Crystal record: Ba2LaAsO6 (C2/m)

This crystal was modelled from Ba2LaBiO6 (C2/m) by replacing Bi by As.

Our DFT code relaxed the cell in r2SCAN, with our DFT code's soft PAW datasets, plane waves to 500 eV, Gaussian smearing of 0.02 eV. That geometry also served for the hybrid HSE06 (our DFT code). A copy was also relaxed with PBEsol (our DFT code).

Computing times, on virtual CPUs of a shared AMD EPYC server
Method | k-points | One run
r2SCAN (our DFT code) | 5×5×5 | 58 s on 1 CPU
PBEsol (our DFT code) | 5×5×5 | 17 s on 1 CPU
r2SCAN+D3(BJ)-ATM (our DFT code) | 5×5×5 | 28 s on 1 CPU
HSE06 (our DFT code) | 3×3×3 | 42 s on 1 CPU
DD-RSH-CAM (VASP) | 3×3×3 | not given
HSE06+BSE (VASP) | 5×5×4 | not given
One run is the wall time to compute the 10-atom cell from scratch, at fixed geometry with those k-points, plus any analysis of its bands, orbitals and charges, which differs between methods. One run of DD-RSH-CAM (VASP) leaves out the run for its permittivity. The time of a method with +BSE in its name includes its semilocal bands and screening, but not the run whose gap it borrows.

To within 0.02 Å, the relaxed crystal has the higher symmetry Fm-3m. In a test of crystals so near a higher symmetry, about one in twenty had stopped over 1 meV per atom short of its minimum. A static permittivity above about 25 can be sensitive to the pseudopotential for Ba. Programs then differ by 10 to 40%, and two that agree can share an error.

The crystal is monoclinic (C2/m). Its primitive cell in POSCAR format:
Ba2LaAsO6
1.0
-2.9737 5.1506 -0.0167
2.9737 5.1506 -0.0167
0 -3.4494 -4.8449
O Ba La As
6 2 1 1
Direct
0.2793 0.2793 0.2792
0.7207 0.7207 0.7208
0.7207 0.2794 0.2794
0.2793 0.7206 0.7206
0.7206 0.2793 0.7206
0.2794 0.7207 0.2794
0.25 0.25 0.75
0.75 0.75 0.25
0 0 0
0.5 0.5 0.5

Property | Method and value
Band gap (eV) | r2SCAN gives 4.53, HSE06 gives 5.65, PBEsol gives 3.87
Formation energy (eV/atom) | r2SCAN gives −2.766, PBEsol gives −2.626
Volume per atom (Å³) | r2SCAN gives 14.88, PBEsol gives 14.65
Mean static permittivity | r2SCAN gives 23.3, PBEsol gives 25.8
Bulk modulus (GPa) | PBEsol gives 139

In r2SCAN the gap is nearly direct; the valence edge is mainly O p; the conduction edge is mainly As s and O p. The hybrid DD-RSH-CAM in the program VASP disagrees on the band gap, giving 7.28 eV.

At 0 K, r2SCAN finds no imaginary vibration at the zone centre, though PBEsol in the program VASP finds a vibration that is very soft or unstable.